Relaxed structures: Y2TaNbO8

A uniaxial stress strained Y2TaNbO8 along [001]. Positive strain is tensile. Indices refer to the conventional cell of the ordered crystal (C2). The atoms and the rest of the lattice relaxed, so that the only stress is the imposed one.

Y2TaNbO8 (C2), -1.5% uniaxial strain along [001], relaxed in PBEsol:
{"group": "C2", "cell": {"a": 6.929, "b": 10.956, "c": 4.971, "beta": 130.2}, "sites": [["Nb", "2a", 0, 0.397, 0], ["O", "4c", 0.1578, 0.2901, 0.9084], ["O", "4c", 0.1579, 0.7106, 0.4097], ["O", "4c", 0.24, 0.4692, 0.4628], ["O", "4c", 0.2468, 0.5315, 0.9669], ["Ta", "2b", 0, 0.6005, 0.5], ["Y", "2a", 0, 0.8686, 0], ["Y", "2b", 0, 0.1312, 0.5]]}

Y2TaNbO8 (C2), -0.75% uniaxial strain along [001], relaxed in PBEsol:
{"group": "C2", "cell": {"a": 6.945, "b": 10.929, "c": 5.009, "beta": 130.52}, "sites": [["Nb", "2a", 0, 0.3966, 0], ["O", "4c", 0.1578, 0.2899, 0.9088], ["O", "4c", 0.1579, 0.7108, 0.4102], ["O", "4c", 0.2404, 0.4693, 0.4616], ["O", "4c", 0.2473, 0.5314, 0.9657], ["Ta", "2b", 0, 0.6009, 0.5], ["Y", "2a", 0, 0.8689, 0], ["Y", "2b", 0, 0.1309, 0.5]]}

Y2TaNbO8 (C2), +0.75% uniaxial strain along [001], relaxed in PBEsol:
{"group": "C2", "cell": {"a": 6.983, "b": 10.88, "c": 5.084, "beta": 131.2}, "sites": [["Nb", "2a", 0, 0.3955, 0], ["O", "4c", 0.1581, 0.2895, 0.9098], ["O", "4c", 0.1582, 0.7112, 0.4113], ["O", "4c", 0.2413, 0.4694, 0.4588], ["O", "4c", 0.2483, 0.5313, 0.9629], ["Ta", "2b", 0, 0.602, 0.5], ["Y", "2a", 0, 0.8696, 0], ["Y", "2b", 0, 0.1301, 0.5]]}

Y2TaNbO8 (C2), +1.5% uniaxial strain along [001], relaxed in PBEsol:
{"group": "C2", "cell": {"a": 7.006, "b": 10.859, "c": 5.122, "beta": 131.56}, "sites": [["Nb", "2a", 0, 0.3947, 0], ["O", "4c", 0.1585, 0.2893, 0.9105], ["O", "4c", 0.1586, 0.7114, 0.4122], ["O", "4c", 0.2419, 0.4694, 0.457], ["O", "4c", 0.249, 0.5314, 0.9612], ["Ta", "2b", 0, 0.6027, 0.5], ["Y", "2a", 0, 0.8699, 0], ["Y", "2b", 0, 0.1297, 0.5]]}

Y2TaNbO8 (C2), +1.5% uniaxial strain along [001], other dimensions held, relaxed in PBEsol:
{"group": "C2", "cell": {"a": 7.008, "b": 10.902, "c": 5.122, "beta": 131.28}, "sites": [["Nb", "2a", 0, 0.3955, 0], ["O", "4c", 0.1573, 0.29, 0.909], ["O", "4c", 0.1574, 0.7106, 0.4104], ["O", "4c", 0.2416, 0.4692, 0.4569], ["O", "4c", 0.2487, 0.5317, 0.961], ["Ta", "2b", 0, 0.602, 0.5], ["Y", "2a", 0, 0.8698, 0], ["Y", "2b", 0, 0.1299, 0.5]]}
